Relaxed structures: Ti2TaAg3Al6

One point defect at a time was put into Ti2TaAg3Al6: Ta-on-Ag antisite (next to 6 Ag, 2 Al and 4 Ti); Ti-on-Ta antisite. The perfect cell has 48 atoms. Its lattice was held, and the atoms relaxed.

Ti2TaAg3Al6 (I4mm), relaxed in r2SCAN:
{"group": "I4mm", "cell": {"a": 3.888, "c": 25.737}, "sites": [["Ag", "2a", 0, 0, 0.8359], ["Ag", "4b", 0, 0.5, 0.249], ["Al", "2a", 0, 0, 0.1668], ["Al", "2a", 0, 0, 0.499], ["Al", "4b", 0, 0.5, 0.0833], ["Al", "4b", 0, 0.5, 0.4173], ["Ta", "2a", 0, 0, 0.0004], ["Ti", "2a", 0, 0, 0.3334], ["Ti", "2a", 0, 0, 0.6653]]}

Ti2TaAg3Al6 (I4mm), relaxed in PBEsol:
{"group": "I4mm", "cell": {"a": 3.88, "c": 25.511}, "sites": [["Ag", "2a", 0, 0, 0.835], ["Ag", "4b", 0, 0.5, 0.2493], ["Al", "2a", 0, 0, 0.1685], ["Al", "2a", 0, 0, 0.4989], ["Al", "4b", 0, 0.5, 0.0839], ["Al", "4b", 0, 0.5, 0.4162], ["Ta", "2a", 0, 0, 0.0002], ["Ti", "2a", 0, 0, 0.3322], ["Ti", "2a", 0, 0, 0.6662]]}

Ti2TaAg3Al6 (I4mm), relaxed in r2SCAN+rVV10:
{"group": "I4mm", "cell": {"a": 3.879, "c": 25.639}, "sites": [["Ag", "2a", 0, 0, 0.8355], ["Ag", "4b", 0, 0.5, 0.2492], ["Al", "2a", 0, 0, 0.1671], ["Al", "2a", 0, 0, 0.499], ["Al", "4b", 0, 0.5, 0.0835], ["Al", "4b", 0, 0.5, 0.417], ["Ta", "2a", 0, 0, 0.0004], ["Ti", "2a", 0, 0, 0.3331], ["Ti", "2a", 0, 0, 0.6657]]}

A neutral Ta-on-Ag antisite (next to 6 Ag, 2 Al and 4 Ti) in Ti2TaAg3Al6 (I4mm), 48-atom cell, relaxed in r2SCAN:
48
Lattice="-7.7758 0 0 0 7.7758 0 1.9439 1.9439 -12.8684" pbc="T T T"
Ta -5.828 1.943 -12.857
Ta -5.83 5.833 -12.858
Al -3.881 1.937 -10.729
Al -0.007 1.937 -10.734
Al -5.831 3.888 -10.723
Al -1.944 3.888 -10.749
Al -3.881 5.838 -10.728
Al -0.007 5.838 -10.732
Al -5.831 7.775 -10.722
Al -1.944 7.775 -10.728
Al -5.832 1.938 -8.569
Al -1.943 1.979 -8.551
Ti -3.875 3.888 -8.642
Ti -0.013 3.886 -8.646
Al -5.832 5.838 -8.569
Al -1.943 5.796 -8.551
Ti -3.871 7.775 -8.61
Ti -0.017 7.778 -8.612
Ag -3.904 1.925 -6.455
Ag 0.015 1.927 -6.453
Ag -5.832 3.889 -6.511
Ag 0.014 5.849 -6.458
Ag -3.902 5.851 -6.453
Ta -1.944 3.887 -6.36
Ag -5.833 7.776 -6.445
Ag -1.944 7.777 -6.42
Ti -5.826 1.925 -4.296
Ti -1.951 1.969 -4.295
Ti -1.937 5.807 -4.296
Ti -5.839 5.85 -4.296
Ag -3.944 3.894 -4.239
Ag 0.056 3.883 -4.238
Ag -3.882 7.77 -4.191
Ag -0.006 7.781 -4.194
Al -3.893 1.943 -2.131
Al 0.006 1.944 -2.131
Al -5.833 3.889 -2.142
Al -1.943 3.89 -2.135
Al -3.893 5.831 -2.132
Al 0.005 5.832 -2.13
Al -5.833 7.774 -2.127
Al -1.943 7.774 -2.136
Al -5.833 1.944 -0.028
Al -1.943 1.945 -0.04
Ta -3.889 3.891 -0.002
Al -5.831 5.831 -0.024
Al -1.945 5.83 -0.035
Ta -3.891 7.773 0

A neutral Ta-on-Ag antisite (next to 6 Ag, 2 Al and 4 Ti) in Ti2TaAg3Al6 (I4mm), 48-atom cell, relaxed in PBEsol:
48
Lattice="-7.7604 0 0 0 7.7604 0 1.9401 1.9401 -12.7553" pbc="T T T"
Ta -5.816 1.94 -12.75
Ta -5.818 5.821 -12.75
Al -3.875 1.933 -10.62
Al -0.005 1.933 -10.626
Al -5.819 3.88 -10.614
Al -1.941 3.88 -10.64
Al -3.875 5.827 -10.619
Al -0.005 5.827 -10.623
Al -5.82 7.76 -10.613
Al -1.941 7.76 -10.621
Ti -3.861 3.88 -8.542
Ti -0.019 3.878 -8.547
Ti -3.867 7.76 -8.517
Ti -0.013 7.763 -8.519
Al -5.821 1.938 -8.449
Al -1.939 1.964 -8.438
Al -5.821 5.823 -8.449
Al -1.939 5.796 -8.438
Ag -3.894 1.921 -6.391
Ag 0.013 1.922 -6.388
Ag -5.82 3.881 -6.443
Ag -3.893 5.839 -6.389
Ag 0.013 5.839 -6.393
Ag -5.82 7.761 -6.386
Ag -1.94 7.761 -6.364
Ta -1.94 3.879 -6.286
Ti -5.815 1.915 -4.29
Ti -1.946 1.978 -4.276
Ti -5.826 5.846 -4.291
Ti -1.934 5.783 -4.277
Ag -3.941 3.885 -4.212
Ag 0.061 3.876 -4.21
Ag -3.864 7.756 -4.181
Ag -0.016 7.765 -4.184
Al -3.886 1.938 -2.139
Al 0.006 1.939 -2.138
Al -5.822 3.882 -2.149
Al -1.939 3.882 -2.136
Al -3.886 5.821 -2.139
Al 0.005 5.822 -2.138
Al -5.822 7.759 -2.139
Al -1.939 7.759 -2.144
Al -5.822 1.939 -0.033
Al -1.939 1.941 -0.043
Ta -3.883 3.883 -0.006
Al -5.82 5.821 -0.029
Al -1.941 5.819 -0.037
Ta -3.884 7.758 -0.006

A neutral Ta-on-Ag antisite (next to 6 Ag, 2 Al and 4 Ti) in Ti2TaAg3Al6 (I4mm), 48-atom cell, relaxed in r2SCAN+rVV10:
48
Lattice="-7.7588 0 0 0 7.7588 0 1.9397 1.9397 -12.8194" pbc="T T T"
Ta -5.816 1.938 -12.809
Ta -5.818 5.82 -12.811
Al -3.873 1.933 -10.684
Al -0.007 1.933 -10.689
Al -5.818 3.88 -10.677
Al -1.94 3.88 -10.704
Al -3.873 5.825 -10.683
Al -0.006 5.825 -10.687
Al -5.819 7.758 -10.677
Al -1.94 7.758 -10.684
Ti -3.866 3.88 -8.602
Ti -0.013 3.878 -8.605
Ti -3.863 7.758 -8.568
Ti -0.016 7.761 -8.571
Al -5.82 1.933 -8.529
Al -1.939 1.973 -8.514
Al -5.82 5.826 -8.529
Al -1.939 5.785 -8.515
Ag -5.819 3.88 -6.482
Ag -3.896 1.921 -6.426
Ag 0.016 1.922 -6.424
Ag -3.894 5.838 -6.424
Ag 0.015 5.837 -6.429
Ag -5.82 7.759 -6.416
Ag -1.94 7.76 -6.394
Ta -1.94 3.878 -6.335
Ti -5.813 1.927 -4.287
Ti -1.946 1.959 -4.283
Ti -5.825 5.831 -4.288
Ti -1.933 5.8 -4.285
Ag -3.931 3.885 -4.226
Ag 0.051 3.874 -4.226
Ag -3.877 7.753 -4.186
Ag -0.002 7.764 -4.189
Al -3.885 1.938 -2.129
Al 0.006 1.939 -2.129
Al -5.82 3.881 -2.139
Al -1.938 3.881 -2.134
Al -3.885 5.82 -2.13
Al 0.005 5.82 -2.128
Al -5.82 7.757 -2.126
Al -1.939 7.757 -2.134
Al -5.82 1.94 -0.029
Al -1.938 1.941 -0.041
Ta -3.881 3.882 -0.003
Al -5.818 5.819 -0.025
Al -1.94 5.818 -0.036
Ta -3.883 7.755 -0.001

A neutral Ti-on-Ta antisite in Ti2TaAg3Al6 (I4mm), 48-atom cell, relaxed in r2SCAN:
48
Lattice="-7.7758 0 0 0 7.7758 0 1.9439 1.9439 -12.8684" pbc="T T T"
Ti -5.832 1.944 -12.86
Ta -1.944 1.944 -12.857
Ta -5.832 5.832 -12.857
Ta -1.944 5.832 -12.86
Al -3.886 1.944 -10.728
Al -0.002 1.944 -10.728
Al -5.832 3.89 -10.728
Al -1.944 3.891 -10.723
Al -3.885 5.832 -10.723
Al -0.003 5.832 -10.723
Al -5.832 7.773 -10.728
Al -1.944 7.773 -10.723
Al -5.832 1.944 -8.587
Al -1.944 1.944 -8.585
Ti -3.89 3.886 -8.61
Ti 0.001 3.886 -8.613
Al -5.832 5.832 -8.585
Al -1.944 5.832 -8.574
Ti -3.889 7.777 -8.613
Ti 0.001 7.777 -8.61
Ag -3.889 1.94 -6.461
Ag 0 1.943 -6.454
Ag -5.836 3.887 -6.461
Ag -1.94 3.887 -6.463
Ag -3.889 5.835 -6.463
Ag 0 5.833 -6.456
Ag -5.833 7.776 -6.454
Ag -1.943 7.776 -6.456
Ti -5.83 1.946 -4.29
Ti -1.946 1.946 -4.29
Ag -3.888 3.888 -4.257
Ti -5.83 5.83 -4.29
Ti -1.945 5.83 -4.292
Ag 0 3.888 -4.199
Ag -3.888 7.776 -4.199
Ag 0 7.776 -4.202
Al 0 1.949 -2.128
Al -3.887 1.952 -2.132
Al -5.824 3.888 -2.132
Al -1.951 3.888 -2.133
Al -3.888 5.825 -2.133
Al 0 5.828 -2.129
Al -5.827 7.775 -2.128
Al -1.948 7.776 -2.129
Al -5.839 1.936 -0.023
Al -1.936 1.936 -0.024
Al -5.84 5.84 -0.024
Al -1.936 5.84 -0.024

A neutral Ti-on-Ta antisite in Ti2TaAg3Al6 (I4mm), 48-atom cell, relaxed in PBEsol:
48
Lattice="-7.7604 0 0 0 7.7604 0 1.9401 1.9401 -12.7553" pbc="T T T"
Ti 1.94 1.94 -12.753
Ta -1.94 5.82 -12.751
Ta -1.94 1.94 -12.748
Ta -5.82 5.82 -12.748
Al -3.879 1.94 -10.619
Al -0.002 1.94 -10.619
Al -5.821 3.882 -10.619
Al -1.94 3.883 -10.614
Al -3.877 5.82 -10.614
Al -0.003 5.82 -10.614
Al -5.82 7.759 -10.619
Al -1.94 7.758 -10.614
Al -5.821 1.94 -8.465
Al -1.94 1.94 -8.464
Ti -3.882 3.878 -8.511
Ti 0.001 3.878 -8.514
Al -5.821 5.82 -8.464
Al -1.94 5.82 -8.454
Ti -3.882 7.762 -8.514
Ti 0.001 7.762 -8.511
Ag -3.881 1.936 -6.396
Ag 0 1.939 -6.389
Ag -5.824 3.88 -6.396
Ag -1.936 3.879 -6.398
Ag -3.881 5.824 -6.398
Ag 0.001 5.821 -6.391
Ag -5.821 7.761 -6.389
Ag -1.94 7.761 -6.391
Ti -5.818 1.942 -4.282
Ti -1.942 1.942 -4.282
Ti -5.818 5.819 -4.282
Ti -1.942 5.819 -4.284
Ag -3.88 3.881 -4.238
Ag 0 3.88 -4.183
Ag -3.88 7.761 -4.183
Ag 0 7.761 -4.189
Al -3.88 1.948 -2.141
Al 0 1.945 -2.138
Al -5.812 3.881 -2.141
Al -1.948 3.88 -2.141
Al -3.88 5.812 -2.141
Al 0 5.816 -2.138
Al -5.815 7.76 -2.138
Al -1.945 7.76 -2.138
Al -5.829 1.932 -0.028
Al -1.931 1.931 -0.028
Al -5.829 5.829 -0.028
Al -1.931 5.829 -0.028

A neutral Ti-on-Ta antisite in Ti2TaAg3Al6 (I4mm), 48-atom cell, relaxed in r2SCAN+rVV10:
48
Lattice="-7.7588 0 0 0 7.7588 0 1.9397 1.9397 -12.8194" pbc="T T T"
Ti -5.819 1.94 -12.812
Ta -1.94 1.94 -12.809
Ta -5.819 5.819 -12.809
Ta -1.94 5.819 -12.812
Al -3.877 1.939 -10.683
Al -0.002 1.94 -10.683
Al -5.819 3.881 -10.683
Al -1.94 3.882 -10.678
Al -3.877 5.819 -10.678
Al -0.003 5.819 -10.678
Al -5.819 7.757 -10.683
Al -1.94 7.756 -10.678
Ti -3.881 3.878 -8.568
Ti 0.001 3.878 -8.571
Ti -3.881 7.76 -8.571
Ti 0.001 7.76 -8.568
Al -5.819 1.94 -8.546
Al -1.94 1.939 -8.544
Al -5.819 5.819 -8.544
Al -1.94 5.819 -8.534
Ag -3.88 1.936 -6.432
Ag 0 1.939 -6.425
Ag -5.823 3.879 -6.432
Ag -1.936 3.879 -6.434
Ag -3.88 5.823 -6.434
Ag 0 5.82 -6.427
Ag -5.82 7.759 -6.425
Ag -1.939 7.759 -6.427
Ti -5.817 1.941 -4.282
Ti -1.941 1.941 -4.282
Ti -5.818 5.818 -4.282
Ti -1.941 5.818 -4.284
Ag -3.879 3.88 -4.248
Ag 0 3.88 -4.192
Ag -3.879 7.759 -4.192
Ag 0 7.759 -4.196
Al -3.879 1.947 -2.131
Al 0 1.944 -2.127
Al -5.812 3.88 -2.131
Al -1.947 3.88 -2.131
Al -3.879 5.812 -2.131
Al 0 5.815 -2.128
Al -5.815 7.758 -2.127
Al -1.943 7.759 -2.128
Al -5.827 1.932 -0.024
Al -1.931 1.932 -0.025
Al -5.827 5.827 -0.025
Al -1.932 5.827 -0.025
